HfZr2N2 (P2/m)

This crystal was built from Hf3N2 (R-3m) by replacing 66.7% of the Hf by Zr in an ordered pattern.

The geometry is from r2SCAN (VASP, 520 eV cutoff) under symmetry constraints. Values from PBE (VASP) and the machine-learned potential PET-MAD-S 1.6 follow a separate relaxation.

Computing times, on virtual CPUs of a shared server
Method | k-points | One run
r2SCAN (VASP) | 10×6×4 | not given
r2SCAN (GPAW) | 10×6×4 | 12 min on 8 CPUs
PBE (VASP) | 10×6×4 | not given
rSCAN (VASP) | 10×6×4 | not given
PET-MAD-S 1.6 | n/a | under 1 s on 1 CPU
One run is the wall time to compute the 10-atom cell from scratch, at fixed geometry with those k-points, plus any analysis of its bands, orbitals and charges, which differs between methods.

The density of states is a broadened average over interpolated bands, and can be 20% or more from the value at the Fermi level itself.

The crystal is monoclinic (P2/m). Its primitive cell in POSCAR format:
HfZr2N2
1.0
-1.6228 -2.8108 0
-4.8665 2.8097 -0.0036
1.6179 -0.9341 -7.8354
N Zr Hf
4 4 2
Direct
0.5 0.8929 0.1677
0 0.3856 0.1694
0.5 0.1071 0.8323
0 0.6144 0.8306
0 0.2227 0.6616
0 0.7773 0.3384
0 0 0
0.5 0.5 0
0.5 0.7229 0.668
0.5 0.2771 0.332

At 0 K, PET-MAD-S 1.6 finds almost no stiffness against one strain.

Property | r2SCAN | PBE | PET-MAD-S 1.6
Formation energy (eV/atom) | −1.658 | −1.459 | −1.579
Volume per atom (Å³) | 14.29 | 14.41 | 14.43
Density of states within 0.4 eV of E_F (states/eV per atom) | 0.39 | 0.47 | n/a

It has no band gap in r2SCAN, and the states at the Fermi level are mainly Zr d and Hf d.